Relaxed structures: Pb2TiTaO6

In Pb2TiTaO6 at 4 GPa, every Ti atom was replaced by Fe or Ru. Each began in the structure of Pb2TiTaO6, and the atoms and the lattice relaxed at 4 GPa within its symmetry.

Pb2TiTaO6 (Fm-3m), at 4 GPa, relaxed in PBEsol (GPAW):
{"group": "Fm-3m", "cell": {"a": 7.921}, "sites": [["O", "24e", 0, 0, 0.2488], ["Pb", "8c", 0.25, 0.25, 0.25], ["Ta", "4b", 0, 0, 0.5], ["Ti", "4a", 0, 0, 0]]}

Pb2FeTaO6 (Fm-3m), at 4 GPa, spin-polarized, relaxed in PBEsol (GPAW):
{"group": "Fm-3m", "cell": {"a": 7.927}, "sites": [["Fe", "4a", 0, 0, 0], ["O", "24e", 0, 0, 0.251], ["Pb", "8c", 0.25, 0.25, 0.25], ["Ta", "4b", 0, 0, 0.5]]}

Pb2RuTaO6 (Fm-3m), at 4 GPa, spin-polarized, relaxed in PBEsol (GPAW):
{"group": "Fm-3m", "cell": {"a": 7.91}, "sites": [["O", "24e", 0, 0, 0.2503], ["Pb", "8c", 0.25, 0.25, 0.25], ["Ru", "4a", 0, 0, 0], ["Ta", "4b", 0, 0, 0.5]]}
